Computed properties of NbVRu3Si2 (R3m)

This crystal was modelled from V2Ru3Ge2 (R3m) by making a 1 + 1 superlattice of V and Nb (0001) planes (on the ordered crystal's own axes), then replacing Ge by Si.

We optimised the atoms and lattice with plane-wave r2SCAN in VASP, keeping the symmetry. We then ran RPA@r2SCAN (VASP) on the result. For comparison we relaxed it with PBEsol (GPAW).

Computing times, on virtual CPUs of a shared Intel Xeon server
Method | k-points | One run
r2SCAN (VASP) | 11×11×11 | not given
r2SCAN (GPAW) | 11×11×11 | 11 min on 8 CPUs
PBEsol (GPAW) | 11×11×11 | 3.2 min on 8 CPUs
TPSS (VASP) | 11×11×11 | not given
mBEEF (VASP) | 11×11×11 | not given
RPA@r2SCAN (VASP) | n/a | not given
One run is the wall time to compute the 7-atom cell from scratch, at fixed geometry with those k-points, plus any analysis of its bands, orbitals and charges, which differs between methods. The RPA's time for a cell covers about twenty starts of its program, on the primitive cell and several k-meshes, which count as one run.

The RPA's numerical error is about 5 meV per atom in a crystal with a clear gap and 15 in one without, or at times three times that, so it doesn't resolve smaller differences. The density of states is a broadened average over interpolated bands, and can be 20% or more from the value at the Fermi level itself.

Method | Band gap (eV) | Formation energy (eV/atom) | Volume per atom (Å³) | Density of states at E_F (states/eV per atom)
r2SCAN | 0.04 | −0.631 | 14.57 | n/a
PBEsol | 0.00 | −0.560 | 14.37 | 0.13
RPA@r2SCAN | n/a | −0.533 | n/a | n/a

At 0 K, the machine-learned potential PET-OMAD-S finds no imaginary vibration in a supercell of 28 atoms.

The crystal is trigonal (R3m). Its primitive cell in JSON:
{"lattice_angstrom": [[4.1583, 0.0, 0.0], [-2.0791, 3.6012, 0.0], [2.0791, 1.2004, 6.8106]], "species": ["Nb", "V", "Si", "Si", "Ru", "Ru", "Ru"], "fractional": [[0.0007, 0.0003, 0.999], [0.9778, 0.4889, 0.5333], [0.4981, 0.249, 0.2529], [0.4854, 0.7427, 0.7719], [0.2461, 0.1231, 0.6308], [0.233, 0.6165, 0.1505], [0.7371, 0.8686, 0.3943]]}